Computed properties of NbW3S4Te4 (R3m)

This crystal was modelled from WSTe (R3m; itself made from WS2 by substitution) by replacing 25% of the W by Nb in an ordered pattern.

The DFT code relaxed the cell in PBE+D3(BJ), with the DFT code's soft PAW datasets, plane waves to 420 eV, Gaussian smearing of 0.1 eV.

Computing times, on virtual CPUs of a shared Intel Xeon (Granite Rapids) server
Method | k-points | One run
PBE+D3(BJ) | 7×7×7 | 3.7 min on 1 CPU
r2SCAN+D3(BJ)-ATM | 7×7×7 | 4.9 min on 1 CPU
One run is the wall time to compute the 12-atom cell from scratch, at fixed geometry with those k-points, plus any analysis of its bands, orbitals and charges, which differs between methods.

The density of states is a broadened average over interpolated bands, and can be 20% or more from the value at the Fermi level itself. The orbitals' densities at the program's own Fermi level add up to more than the PBE+D3(BJ) density of states. Two such values in three are over 10% too low, and some by half. The formation energy's elemental references include the S8 molecule.

Trigonal, R3m (No. 160, hexagonal axes), with a = 6.757 Å, c = 18.954 Å
S 9b (0.3276, 0.1638, 0.2477), 3a (0, 0, 0.5834)
Te 3a (0, 0, 0.7574), 9b (0.1679, 0.3358, 0.0927)
Nb 3a (0, 0, 0.9904)
W 9b (0.1652, 0.3304, 0.3243)

At 0 K, PBE+D3(BJ) finds no imaginary vibration at the zone centre.

Formation energy (eV/atom): PBE+D3(BJ) gives −0.546
Volume per atom (Å³): PBE+D3(BJ) gives 20.82
Density of states within 0.4 eV of E_F (states/eV per atom): PBE+D3(BJ) gives 0.28

It has no band gap in PBE+D3(BJ), and the states at the Fermi level are mainly W d and S p.